Orthorhombic AgBiSBr2 from first principles

This crystal was derived from AgBiSCl2 (Cmcm) by replacing Cl by Br.

How was it computed?
VASP relaxed the cell in r2SCAN, with PBE PAW potentials (S, Br, Ag, Bi_d), a 520 eV cutoff, Gaussian smearing of 0.02 eV. That geometry also served for the hybrid HSE06 (VASP).

Computing times, on virtual CPUs of a shared Intel Xeon server
Method | k-points | One run
r2SCAN (VASP) | 7×7×3 | 3.9 min on 16 CPUs
LAK (VASP) | 7×7×3 | 9.5 min on 2 CPUs
TM (VASP) | 7×7×3 | 6.6 min on 2 CPUs
r2SCANh (VASP) | 4×4×2 | 13 min on 16 CPUs
HSE06 (VASP) | 4×4×2 | 13 min on 16 CPUs
One run is the wall time to compute the 10-atom cell from scratch, at fixed geometry with those k-points, plus any analysis of its bands, orbitals and charges, which differs between methods.

Spin-orbit coupling is left out of the properties listed below, though the crystal holds Bi. The formation energy's elemental references include the Br2 molecule and the S8 molecule. The thermal expansion is from quasi-harmonic theory to first order, for the perfect crystal. Against 74 measured crystals, r2SCAN's mean coefficient was typically 10% off, and one time in ten 30% or more. PBEsol's was no worse, at 9% and 21%. The phonons were computed in supercells, with k-meshes of their own. The learned potential's expansion is only a rough guide: typically 10% off PBEsol's, and at times a third or more.

Where are the atoms?
The crystal is orthorhombic (Cmcm). Its primitive cell in fractional coordinates:
a, b, c = 7.385, 7.385, 9.154 Å; α, β, γ = 90°, 90°, 147.93°
S 0.077 0.923 0.25
S 0.923 0.077 0.75
Br 0.651 0.349 0.5631
Br 0.349 0.651 0.4369
Br 0.349 0.651 0.0631
Br 0.651 0.349 0.9369
Ag 0 0 0
Ag 0 0 0.5
Bi 0.6994 0.3006 0.25
Bi 0.3006 0.6994 0.75

What is known of its stability?
At 0 K, r2SCAN finds no imaginary vibration at the zone centre.

What does the calculation predict?
Method | Band gap (eV) | Formation energy (eV/atom) | Volume per atom (Å³) | Mean linear thermal expansion coefficient at 300 K (10⁻⁶/K)
r2SCAN | 0.74 | −0.641 | 26.51 | 21.9
HSE06 | 1.34 | n/a | n/a | n/a

In r2SCAN the gap is direct; the valence edge is mainly Ag d, Br p and S p; the conduction edge is mainly Bi p. LDA in the program GPAW disagrees on the volume per atom, giving 24.20 Å³. Local-orbital LDA in the program SIESTA disagrees on the volume per atom, giving 24.43 Å³.